Relaxed structures: MgLuIn3Ga3

One point defect at a time was put into MgLuIn3Ga3: Mg vacancy; Mg-on-Ga antisite (next to 2 Ga, 6 In, 2 Lu and 2 Mg); Mg-on-Lu antisite. The perfect cell has 32 atoms. Its lattice was held, and the atoms relaxed.

A neutral Mg vacancy in MgLuIn3Ga3 (P-4m2), 32-atom cell, relaxed in PBEsol (VASP):
{"group": "I-4m2", "cell": {"a": 8.825, "c": 17.001}, "sites": [["Ga", "8g", 0.2487, 0.2487, 0.5], ["Ga", "8i", 0, 0.2497, 0.1182], ["Ga", "8i", 0, 0.2525, 0.6219], ["In", "8h", 0.2489, 0.2511, 0.75], ["In", "8i", 0, 0.2309, 0.8906], ["In", "8i", 0, 0.2491, 0.3819], ["Lu", "2c", 0, 0.5, 0.25], ["Lu", "2d", 0, 0.5, 0.75], ["Lu", "4e", 0, 0, 0.2479], ["Mg", "2b", 0, 0, 0.5], ["Mg", "4f", 0, 0.5, 0.5027]]}

A neutral Mg-on-Ga antisite (next to 2 Ga, 6 In, 2 Lu and 2 Mg) in MgLuIn3Ga3 (P-4m2), 32-atom cell, relaxed in PBEsol (VASP):
32
Lattice="0 8.8249 0 -8.8249 0 0 4.4124 4.4124 8.5004" pbc="T T T"
Ga -6.625 6.619 0.004
Ga -2.199 6.619 0.004
Mg -4.412 4.441 0.054
Mg -4.412 8.797 0.054
Mg 0 2.206 1.961
In -6.673 4.411 2.004
In -2.152 4.411 2.004
In -6.673 8.827 2.004
In -2.152 8.827 2.004
Ga -4.412 2.206 2.06
Ga -4.412 6.619 2.069
Ga 0 6.619 2.096
In -2.161 2.206 4.215
In 2.161 2.206 4.215
Lu -4.412 4.416 4.222
Lu -4.412 8.822 4.222
Lu 0 4.467 4.341
In -6.601 6.619 4.256
In -2.224 6.619 4.256
Lu 0 8.771 4.341
Ga -2.201 4.404 6.444
Ga 2.201 4.404 6.444
Ga -2.201 8.834 6.444
Ga 2.201 8.834 6.444
In -4.412 11.031 6.394
In -4.412 6.619 6.535
In 0 11.031 6.52
In 0 6.619 6.577
Mg -4.412 8.951 8.414
Mg -4.412 13.111 8.414
Ga -2.206 6.619 8.494
Ga 2.206 6.619 8.494

A neutral Mg-on-Lu antisite in MgLuIn3Ga3 (P-4m2), 32-atom cell, relaxed in PBEsol (VASP):
{"group": "I-4m2", "cell": {"a": 8.825, "c": 17.001}, "sites": [["Ga", "8h", 0.2492, 0.2508, 0.25], ["Ga", "8i", 0, 0.2486, 0.8715], ["Ga", "8i", 0, 0.2505, 0.3696], ["In", "8g", 0.2479, 0.2479, 0], ["In", "8i", 0, 0.2456, 0.13], ["In", "8i", 0, 0.2494, 0.6331], ["Lu", "2b", 0, 0, 0.5], ["Lu", "4f", 0, 0.5, 0.5002], ["Mg", "2a", 0, 0, 0], ["Mg", "2c", 0, 0.5, 0.25], ["Mg", "2d", 0, 0.5, 0.75], ["Mg", "4e", 0, 0, 0.2487]]}
